Relaxed structures: Hf2ZrS6

Sheets with different numbers of (0001) layers were taken from layered Hf2ZrS6, stacked as in the bulk. Each sheet stands free in vacuum, and its atoms and in-plane lattice relaxed.

Hf2ZrS6 (R-3), relaxed in LDA (SIESTA):
{"group": "R-3", "cell": {"a": 6.177, "c": 16.893}, "sites": [["Hf", "6c", 0, 0, 0.1668], ["S", "18f", 0.0001, 0.3366, 0.5859], ["Zr", "3b", 0, 0, 0.5]]}

A sheet of Hf2ZrS6 (R-3), 1 layer, relaxed in LDA (SIESTA):
9
Lattice="6.1876 0 0 -3.0938 5.3586 0 0 0 15.9133" pbc="T T F"
S 4.135 0.017 6.512
S 1.041 1.769 6.512
S 4.106 3.572 6.512
Hf 0 0 7.957
Hf 3.094 1.786 7.957
Zr 0 3.572 7.957
S 2.053 0.017 9.401
S 5.147 1.769 9.401
S 2.082 3.572 9.401

A sheet of Hf2ZrS6 (R-3), 2 layers, relaxed in LDA (SIESTA):
18
Lattice="6.1821 0 0 -3.0911 5.3539 0 0 0 21.6557" pbc="T T F"
S 4.131 0.017 6.571
S 1.04 1.768 6.571
S 4.102 3.569 6.571
Hf 0 0 8.015
Hf 3.091 1.785 8.015
Zr 0 3.569 8.017
S 2.051 0.017 9.466
S 5.142 1.768 9.466
S 2.08 3.569 9.466
S 4.102 0 12.189
S 1.04 1.802 12.189
S -2.051 3.552 12.189
Zr 0 0 13.639
Hf 3.091 1.785 13.641
Hf 0 3.569 13.641
S 2.08 0 15.085
S -1.04 1.801 15.085
S 2.051 3.553 15.085
